Relaxed structures: Ba2ZrSnO6

Biaxial strain was applied to Ba2ZrSnO6 in the (001) plane. Positive strain is tensile. The atoms and the rest of the lattice relaxed, so that the only stress is the imposed one.

Ba2ZrSnO6 (P4/mmm), -0.5% biaxial strain in the (001) plane, relaxed in PBEsol (VASP):
{"group": "P4/mmm", "cell": {"a": 4.154, "c": 8.302}, "sites": [["Ba", "2h", 0.5, 0.5, 0.247], ["O", "2e", 0, 0.5, 0.5], ["O", "2f", 0, 0.5, 0], ["O", "2g", 0, 0, 0.2478], ["Sn", "1a", 0, 0, 0], ["Zr", "1b", 0, 0, 0.5]]}

Ba2ZrSnO6 (P4/mmm), +0.5% biaxial strain in the (001) plane, relaxed in PBEsol (VASP):
{"group": "P4/mmm", "cell": {"a": 4.195, "c": 8.255}, "sites": [["Ba", "2h", 0.5, 0.5, 0.2469], ["O", "2e", 0, 0.5, 0.5], ["O", "2f", 0, 0.5, 0], ["O", "2g", 0, 0, 0.2478], ["Sn", "1a", 0, 0, 0], ["Zr", "1b", 0, 0, 0.5]]}

Ba2ZrSnO6 (P4/mmm), +1% biaxial strain in the (001) plane, relaxed in PBEsol (VASP):
{"group": "P4/mmm", "cell": {"a": 4.216, "c": 8.233}, "sites": [["Ba", "2h", 0.5, 0.5, 0.2469], ["O", "2e", 0, 0.5, 0.5], ["O", "2f", 0, 0.5, 0], ["O", "2g", 0, 0, 0.2478], ["Sn", "1a", 0, 0, 0], ["Zr", "1b", 0, 0, 0.5]]}

Ba2ZrSnO6 (P4/mmm), +1% biaxial strain in the (001) plane, other dimensions held, relaxed in PBEsol (VASP):
{"group": "P4/mmm", "cell": {"a": 4.216, "c": 8.278}, "sites": [["Ba", "2h", 0.5, 0.5, 0.2468], ["O", "2e", 0, 0.5, 0.5], ["O", "2f", 0, 0.5, 0], ["O", "2g", 0, 0, 0.2478], ["Sn", "1a", 0, 0, 0], ["Zr", "1b", 0, 0, 0.5]]}
